Relaxed structures: Be3Zn4Te7

The amount of Bi in Be3Zn4Te7 was varied, by putting it in place of one Te atom (site 5 of 7) in cells of 56 and 14 atoms. In each cell the atoms and the lattice relaxed.

Be3Zn4Te7 (R3m), relaxed in r2SCAN0:
{"group": "R3m", "cell": {"a": 4.177, "c": 71.911}, "sites": [["Be", "3a", 0, 0, 0.2142], ["Be", "3a", 0, 0, 0.5031], ["Be", "3a", 0, 0, 0.9253], ["Te", "3a", 0, 0, 0.0359], ["Te", "3a", 0, 0, 0.1802], ["Te", "3a", 0, 0, 0.3192], ["Te", "3a", 0, 0, 0.4692], ["Te", "3a", 0, 0, 0.6024], ["Te", "3a", 0, 0, 0.7526], ["Te", "3a", 0, 0, 0.8914], ["Zn", "3a", 0, 0, 0.0725], ["Zn", "3a", 0, 0, 0.3558], ["Zn", "3a", 0, 0, 0.6391], ["Zn", "3a", 0, 0, 0.7891]]}

Bi substituting for Te (site 5 of 7) in Be3Zn4Te7 (R3m), 3.57% Bi, spin-polarized, relaxed in r2SCAN:
{"group": "R3m", "cell": {"a": 8.387, "c": 72.017}, "sites": [["Be", "3a", 0, 0, 0.2142], ["Be", "3a", 0, 0, 0.5027], ["Be", "3a", 0, 0, 0.9266], ["Be", "9b", 0.0002, 0.5001, 0.503], ["Be", "9b", 0.0039, 0.5019, 0.2143], ["Be", "9b", 0.1671, 0.3341, 0.2587], ["Bi", "3a", 0, 0, 0.891], ["Te", "3a", 0, 0, 0.0358], ["Te", "3a", 0, 0, 0.1801], ["Te", "3a", 0, 0, 0.3195], ["Te", "3a", 0, 0, 0.4688], ["Te", "3a", 0, 0, 0.6026], ["Te", "3a", 0, 0, 0.7525], ["Te", "9b", 0.0001, 0.5, 0.3193], ["Te", "9b", 0.0002, 0.5001, 0.7524], ["Te", "9b", 0.0009, 0.5004, 0.1801], ["Te", "9b", 0.1667, 0.3335, 0.8024], ["Te", "9b", 0.1668, 0.3336, 0.2247], ["Te", "9b", 0.1669, 0.3337, 0.3692], ["Te", "9b", 0.1671, 0.3342, 0.936], ["Zn", "3a", 0, 0, 0.0723], ["Zn", "3a", 0, 0, 0.356], ["Zn", "3a", 0, 0, 0.6391], ["Zn", "3a", 0, 0, 0.7891], ["Zn", "9b", 0.0001, 0.5001, 0.3558], ["Zn", "9b", 0.0006, 0.5003, 0.7889], ["Zn", "9b", 0.1668, 0.3336, 0.4058], ["Zn", "9b", 0.1671, 0.3341, 0.9726]]}

Bi substituting for Te (site 5 of 7) in Be3Zn4Te7 (R3m), 3.57% Bi, spin-polarized, relaxed in PBEsol:
{"group": "R3m", "cell": {"a": 8.308, "c": 71.486}, "sites": [["Be", "3a", 0, 0, 0.2143], ["Be", "3a", 0, 0, 0.5028], ["Be", "3a", 0, 0, 0.9262], ["Be", "9b", 0.0003, 0.5001, 0.5033], ["Be", "9b", 0.0035, 0.5017, 0.2143], ["Be", "9b", 0.1667, 0.3334, 0.2587], ["Bi", "3a", 0, 0, 0.8912], ["Te", "3a", 0, 0, 0.0358], ["Te", "3a", 0, 0, 0.1802], ["Te", "3a", 0, 0, 0.3196], ["Te", "3a", 0, 0, 0.4689], ["Te", "3a", 0, 0, 0.6023], ["Te", "3a", 0, 0, 0.7527], ["Te", "9b", 0.0004, 0.5002, 0.7525], ["Te", "9b", 0.0014, 0.5007, 0.1801], ["Te", "9b", 0.1667, 0.3334, 0.6525], ["Te", "9b", 0.1668, 0.3336, 0.8026], ["Te", "9b", 0.1668, 0.3337, 0.2246], ["Te", "9b", 0.167, 0.334, 0.3693], ["Te", "9b", 0.1671, 0.3341, 0.9358], ["Zn", "3a", 0, 0, 0.0723], ["Zn", "3a", 0, 0, 0.356], ["Zn", "3a", 0, 0, 0.6388], ["Zn", "3a", 0, 0, 0.7893], ["Zn", "9b", 0.0002, 0.5001, 0.3556], ["Zn", "9b", 0.0008, 0.5004, 0.7891], ["Zn", "9b", 0.1669, 0.3338, 0.4058], ["Zn", "9b", 0.1675, 0.335, 0.9723]]}

Bi substituting for Te (site 5 of 7) in Be3Zn4Te7 (R3m), 14.3% Bi, relaxed in r2SCAN:
14
Lattice="2.0925 3.6243 0 4.185 0 0 -2.0925 -1.2081 -24.3309" pbc="T T T"
Te 0 0 -23.379
Zn 2.093 1.208 -22.408
Te 2.093 1.208 -19.775
Be 4.185 2.416 -19.035
Bi 4.185 2.416 -16.509
Be 0 0 -15.452
Te 0 0 -13.042
Be 2.093 1.208 -12.274
Te 2.093 1.208 -9.833
Zn 4.185 2.416 -8.865
Te 4.185 2.416 -6.238
Zn 0 0 -5.271
Te 0 0 -2.642
Zn 2.093 1.208 -1.675

Bi substituting for Te (site 5 of 7) in Be3Zn4Te7 (R3m), 14.3% Bi, relaxed in PBEsol:
14
Lattice="2.0749 3.5939 0 4.1498 0 0 -2.0749 -1.198 -24.1116" pbc="T T T"
Te 0 0 -23.155
Zn 2.075 1.198 -22.187
Te 2.075 1.198 -19.573
Be 4.15 2.396 -18.859
Bi 4.15 2.396 -16.352
Be 0 0 -15.327
Te 0 0 -12.932
Be 2.075 1.198 -12.184
Te 2.075 1.198 -9.762
Zn 4.15 2.396 -8.797
Te 4.15 2.396 -6.189
Zn 0 0 -5.224
Te 0 0 -2.616
Zn 2.075 1.198 -1.651
